Relaxed structures from a DFT study of P on Ge's site in GeSi (F-43m); ordered model

They can include metastable forms, forms that only their symmetry keeps from distorting, and reference structures, such as a clean host or a free molecule. Many lattices were held, and may come from another functional.

A supercell with the defect (31 Ge, 1 P and 32 Si atoms, charge +1), relaxed in r2SCAN:
64
Lattice="0 11.1066 0 -11.1066 0 0 0 0 11.1066" pbc="T T T"
Ge -5.553 0 0
P 0 0 0
Ge -2.767 2.768 0.018
Ge -5.553 5.554 -0.001
Ge 0 5.554 0
Ge -8.338 8.34 0.018
Si -9.744 1.363 1.364
Si -4.174 1.389 1.39
Si -6.95 4.156 1.393
Si -1.39 4.172 1.39
Si -9.717 6.933 1.39
Si -4.157 6.949 1.393
Si -6.934 9.716 1.39
Si -1.364 9.742 1.364
Ge -2.767 0.019 2.767
Ge -5.554 2.779 2.778
Ge -0.018 2.768 2.767
Ge -8.327 5.553 2.778
Ge -2.778 5.555 2.778
Ge -11.087 8.339 2.767
Ge -5.552 8.328 2.778
Ge -8.338 11.088 2.767
Si -6.95 1.392 4.157
Si -1.39 1.389 4.174
Si -9.714 4.156 4.157
Si -4.167 4.166 4.167
Si -6.94 6.939 4.167
Si -1.393 6.949 4.157
Si -9.718 9.716 4.174
Si -4.157 9.713 4.157
Ge -5.553 0.001 5.553
Ge 0 0 5.553
Ge -8.327 2.779 5.552
Ge -2.778 2.779 5.554
Ge -5.553 5.554 5.553
Ge 0 5.554 5.553
Ge -8.327 8.328 5.554
Ge -2.778 8.328 5.552
Si -9.717 1.389 6.934
Si -6.94 4.166 6.94
Si -4.167 6.939 6.94
Si -1.39 9.716 6.934
Si -4.157 1.392 6.95
Si -1.393 4.156 6.95
Si -9.714 6.949 6.95
Si -6.95 9.713 6.95
Ge -8.339 0.019 8.339
Ge -11.087 2.768 8.339
Ge -5.552 2.779 8.327
Ge -8.327 5.555 8.327
Ge -2.778 5.553 8.327
Ge -5.554 8.328 8.327
Ge -0.018 8.339 8.339
Ge -2.767 11.088 8.339
Si -6.934 1.389 9.718
Si -1.364 1.363 9.744
Si -9.718 4.172 9.718
Si -4.157 4.156 9.714
Si -6.95 6.949 9.714
Si -1.39 6.933 9.718
Si -9.744 9.743 9.744
Si -4.174 9.716 9.718
Ge -8.339 2.768 11.087
Ge -2.767 8.339 11.087

A supercell with the defect (107 Ge, 1 P and 108 Si atoms, charge +1), relaxed in r2SCAN:
216
Lattice="0 16.6599 0 -16.6599 0 0 0 0 16.6599" pbc="T T T"
Ge -11.101 0.001 -0.001
Ge -5.558 0 0
P -0.001 -0.001 0.001
Ge -8.329 2.777 0
Ge -2.764 2.764 0.02
Ge -5.544 5.544 0.001
Ge 0.001 5.558 -0.001
Ge -13.882 8.33 0
Ge -8.33 8.33 -0.001
Ge -2.777 8.33 0
Ge -11.116 11.116 0.001
Ge -5.544 11.116 -0.002
Ge 0 11.101 0
Ge -13.896 13.896 0.02
Ge -8.33 13.883 0
Si -15.299 1.361 1.36
Si -9.716 1.388 1.389
Si -4.176 1.388 1.39
Si -12.508 4.152 1.393
Si -6.942 4.165 1.388
Si -1.39 4.175 1.39
Si -15.271 6.943 1.389
Si -9.723 6.937 1.389
Si -4.166 6.941 1.388
Si -12.495 9.718 1.388
Si -6.938 9.722 1.389
Si -1.39 9.715 1.39
Si -15.271 12.484 1.39
Si -9.718 12.494 1.388
Si -4.153 12.506 1.394
Si -12.485 15.27 1.39
Si -6.944 15.27 1.39
Si -1.362 15.298 1.362
Ge -8.33 0 2.777
Ge -2.765 0.019 2.765
Ge -11.106 2.775 2.775
Ge -5.557 2.78 2.78
Ge -0.02 2.764 2.764
Ge -13.884 5.554 2.775
Ge -8.33 5.554 2.776
Ge -2.78 5.557 2.78
Ge -11.106 8.33 2.776
Ge -5.553 8.33 2.776
Ge 0 8.33 2.777
Ge -13.879 11.103 2.78
Ge -8.33 11.106 2.776
Ge -2.776 11.106 2.776
Ge -16.641 13.894 2.765
Ge -11.103 13.88 2.78
Ge -5.554 13.884 2.776
Ge -13.896 16.64 2.764
Si -12.508 1.393 4.152
Si -6.943 1.387 4.165
Si -1.39 1.388 4.176
Si -15.267 4.151 4.152
Si -9.719 4.165 4.165
Si -4.167 4.166 4.167
Si -12.495 6.941 4.165
Si -6.943 6.942 4.165
Si -1.388 6.941 4.166
Si -15.273 9.717 4.165
Si -9.718 9.717 4.165
Si -4.166 9.718 4.166
Si -12.494 12.493 4.167
Si -6.942 12.494 4.166
Si -1.394 12.506 4.153
Si -15.271 15.27 4.176
Si -9.718 15.272 4.166
Si -4.153 15.266 4.153
Ge -11.116 -0.001 5.544
Ge -5.544 0.002 5.544
Ge -0.001 5.544 5.544
Ge 0.002 11.116 5.544
Ge 0 0 5.558
Ge -13.884 2.775 5.553
Ge -8.33 2.776 5.553
Ge -2.78 2.78 5.557
Ge -11.106 5.554 5.553
Ge -5.554 5.555 5.554
Ge -13.883 8.33 5.553
Ge -8.33 8.33 5.553
Ge -2.776 8.33 5.553
Ge -11.105 11.106 5.554
Ge -5.554 11.106 5.554
Ge -13.879 13.88 5.557
Ge -8.33 13.884 5.553
Ge -2.776 13.884 5.554
Si -15.271 1.388 6.944
Si -9.723 1.387 6.937
Si -4.165 1.387 6.943
Si -12.495 4.165 6.941
Si -6.943 4.164 6.943
Si -1.388 4.165 6.942
Si -15.272 6.937 6.937
Si -9.718 6.941 6.942
Si -4.165 6.942 6.943
Si -12.496 9.717 6.943
Si -6.943 9.717 6.943
Si -1.389 9.722 6.938
Si -15.273 12.495 6.943
Si -9.718 12.494 6.943
Si -4.166 12.494 6.942
Si -12.495 15.272 6.942
Si -6.938 15.271 6.938
Si -1.39 15.27 6.945
Ge -13.882 0 8.329
Ge -8.33 0.001 8.33
Ge -2.777 0 8.33
Ge -11.106 2.777 8.328
Ge -5.553 2.776 8.33
Ge 0 2.777 8.329
Ge -13.883 5.554 8.328
Ge -8.329 5.554 8.329
Ge -2.776 5.554 8.33
Ge -11.106 8.33 8.329
Ge -5.553 8.33 8.33
Ge 0.001 8.33 8.33
Ge -13.883 11.107 8.33
Ge -8.33 11.107 8.33
Ge -2.776 11.107 8.33
Ge -11.106 13.884 8.33
Ge -5.553 13.884 8.33
Ge 0 13.883 8.33
Si -12.495 1.388 9.717
Si -6.937 1.387 9.723
Si -1.389 1.389 9.716
Si -15.272 4.165 9.717
Si -9.718 4.165 9.718
Si -4.165 4.165 9.719
Si -12.495 6.942 9.717
Si -6.942 6.941 9.719
Si -1.389 6.937 9.723
Si -15.272 9.723 9.723
Si -9.718 9.718 9.718
Si -4.165 9.717 9.718
Si -12.495 12.495 9.719
Si -6.943 12.494 9.718
Si -1.388 12.494 9.719
Si -15.271 15.271 9.716
Si -9.723 15.271 9.723
Si -4.166 15.272 9.719
Ge -11.115 0.002 11.115
Ge -5.544 -0.001 11.116
Ge 0.001 0.001 11.101
Ge -13.878 2.782 11.101
Ge -8.328 2.777 11.106
Ge -2.775 2.775 11.106
Ge -16.658 5.545 11.115
Ge -11.104 5.556 11.104
Ge -5.553 5.554 11.106
Ge -13.883 8.331 11.106
Ge -8.329 8.33 11.106
Ge -2.776 8.33 11.106
Ge -11.106 11.107 11.106
Ge -5.554 11.106 11.105
Ge -0.001 11.116 11.116
Ge -13.884 13.885 11.106
Ge -8.33 13.884 11.106
Ge -2.78 13.88 11.103
Si -15.27 1.39 12.483
Si -9.717 1.388 12.495
Si -4.152 1.393 12.508
Si -12.493 4.167 12.493
Si -6.941 4.165 12.495
Si -1.393 4.152 12.508
Si -15.272 6.943 12.495
Si -9.718 6.942 12.495
Si -4.165 6.941 12.495
Si -12.495 9.719 12.495
Si -6.943 9.717 12.496
Si -1.388 9.718 12.495
Si -15.267 12.508 12.508
Si -9.719 12.495 12.495
Si -4.167 12.493 12.494
Si -12.508 15.266 12.508
Si -6.942 15.272 12.495
Si -1.39 15.27 12.485
Ge -13.894 0.021 13.894
Ge -8.329 0 13.882
Ge -16.639 2.766 13.894
Ge -11.101 2.782 13.878
Ge -5.553 2.775 13.884
Ge -13.878 5.559 13.878
Ge -8.328 5.554 13.883
Ge -2.775 5.554 13.884
Ge -11.106 8.331 13.883
Ge -5.553 8.33 13.883
Ge 0 8.33 13.882
Ge -13.884 11.107 13.884
Ge -8.33 11.107 13.883
Ge -2.78 11.103 13.879
Ge -11.106 13.885 13.884
Ge -5.557 13.88 13.879
Ge -0.02 13.896 13.896
Ge -2.764 16.64 13.896
Si -12.483 1.39 15.27
Si -6.944 1.388 15.271
Si -1.36 1.361 15.299
Si -15.27 4.176 15.27
Si -9.717 4.165 15.272
Si -4.152 4.151 15.267
Si -12.495 6.943 15.272
Si -6.937 6.937 15.272
Si -1.389 6.943 15.271
Si -15.271 9.716 15.271
Si -9.723 9.723 15.272
Si -4.165 9.717 15.273
Si -12.508 12.508 15.267
Si -6.943 12.495 15.273
Si -1.39 12.484 15.271
Si -15.299 15.3 15.299
Si -9.716 15.271 15.271
Si -4.176 15.27 15.271
Ge -13.894 2.766 16.639
Ge -2.765 13.894 16.641
Ge -11.115 5.545 16.658

A supercell with the defect (31 Ge, 1 P and 32 Si atoms, charge +1), relaxed in HSE06 with r2SCAN's correction to the forces for the k-mesh:
64
Lattice="0 11.0927 0 -11.0927 0 0 0 0 11.0927" pbc="T T T"
Ge -5.546 0.001 -0.001
P 0.001 0.001 -0.001
Ge -2.763 2.764 0.018
Ge -5.545 5.547 -0.001
Ge 0.001 5.547 -0.001
Ge -8.328 8.329 0.018
Si -9.733 1.36 1.362
Si -4.169 1.387 1.389
Si -6.942 4.151 1.391
Si -1.389 4.167 1.389
Si -9.706 6.924 1.389
Si -4.152 6.941 1.391
Si -6.925 9.704 1.389
Si -1.361 9.731 1.361
Ge -2.763 0.02 2.763
Ge -5.547 2.776 2.775
Ge -0.018 2.764 2.764
Ge -8.316 5.546 2.775
Ge -2.775 5.549 2.775
Ge -11.073 8.33 2.763
Ge -5.544 8.318 2.775
Ge -8.328 11.074 2.763
Si -6.942 1.39 4.152
Si -1.389 1.387 4.169
Si -9.703 4.151 4.152
Si -4.162 4.161 4.162
Si -6.932 6.93 4.162
Si -1.391 6.941 4.152
Si -9.706 9.704 4.169
Si -4.152 9.701 4.152
Ge -5.545 0.001 5.545
Ge 0.001 0.001 5.546
Ge -8.317 2.776 5.544
Ge -2.775 2.776 5.547
Ge -5.546 5.547 5.546
Ge 0.001 5.547 5.545
Ge -8.316 8.318 5.547
Ge -2.775 8.318 5.544
Si -9.706 1.387 6.926
Si -4.152 1.39 6.942
Si -6.932 4.161 6.932
Si -1.391 4.151 6.942
Si -9.703 6.94 6.942
Si -4.162 6.93 6.932
Si -6.942 9.702 6.942
Si -1.388 9.704 6.926
Ge -8.328 0.02 8.328
Ge -11.073 2.764 8.328
Ge -5.544 2.776 8.317
Ge -8.317 5.548 8.317
Ge -2.775 5.546 8.316
Ge -5.547 8.318 8.316
Ge -0.018 8.329 8.328
Ge -2.763 11.074 8.328
Si -6.926 1.387 9.706
Si -1.362 1.36 9.733
Si -9.706 4.167 9.706
Si -4.152 4.151 9.703
Si -6.942 6.94 9.703
Si -1.389 6.924 9.706
Si -9.733 9.731 9.733
Si -4.169 9.704 9.706
Ge -8.328 2.764 11.073
Ge -2.763 8.33 11.073

A supercell with the defect (31 Ge, 1 P and 32 Si atoms, charge +1), relaxed in PBEsol with r2SCAN's correction to the forces for the k-mesh:
64
Lattice="0 11.1205 0 -11.1205 0 0 0 0 11.1205" pbc="T T T"
Ge -5.56 0.001 -0.001
P 0.001 0.001 -0.001
Ge -2.769 2.77 0.019
Ge -5.56 5.561 -0.001
Ge 0.001 5.56 0
Ge -8.35 8.351 0.019
Si -9.759 1.361 1.362
Si -4.18 1.39 1.392
Si -6.96 4.161 1.395
Si -1.392 4.178 1.392
Si -9.73 6.941 1.392
Si -4.162 6.958 1.395
Si -6.942 9.728 1.392
Si -1.362 9.758 1.362
Ge -2.769 0.02 2.769
Ge -5.561 2.783 2.782
Ge -0.019 2.77 2.77
Ge -8.337 5.56 2.782
Ge -2.782 5.562 2.782
Ge -5.558 8.338 2.782
Ge -11.101 8.351 2.769
Ge -8.35 11.101 2.769
Si -6.96 1.394 4.161
Si -1.392 1.39 4.18
Si -9.727 4.161 4.161
Si -4.173 4.171 4.173
Si -6.949 6.948 4.173
Si -1.395 6.958 4.162
Si -9.73 9.728 4.18
Si -4.162 9.726 4.162
Ge -5.56 0.001 5.56
Ge 0.001 0 5.56
Ge -8.337 2.784 5.558
Ge -2.782 2.783 5.561
Ge -5.56 5.561 5.56
Ge 0.001 5.561 5.56
Ge -8.337 8.339 5.561
Ge -2.782 8.338 5.558
Si -9.729 1.391 6.942
Si -6.949 4.172 6.949
Si -4.173 6.948 6.949
Si -1.392 9.728 6.943
Si -4.161 1.394 6.96
Si -1.395 4.161 6.96
Si -9.727 6.959 6.96
Si -6.96 9.726 6.96
Ge -8.35 0.02 8.35
Ge -11.101 2.771 8.35
Ge -5.558 2.783 8.337
Ge -8.337 5.562 8.337
Ge -2.782 5.56 8.337
Ge -5.561 8.339 8.337
Ge -0.019 8.351 8.351
Ge -2.769 11.101 8.351
Si -6.942 1.391 9.729
Si -9.729 4.178 9.729
Si -4.161 4.16 9.727
Si -1.392 6.94 9.73
Si -6.96 6.959 9.726
Si -4.18 9.728 9.73
Si -1.362 1.361 9.759
Si -9.759 9.758 9.759
Ge -8.35 2.771 11.101
Ge -2.769 8.351 11.101
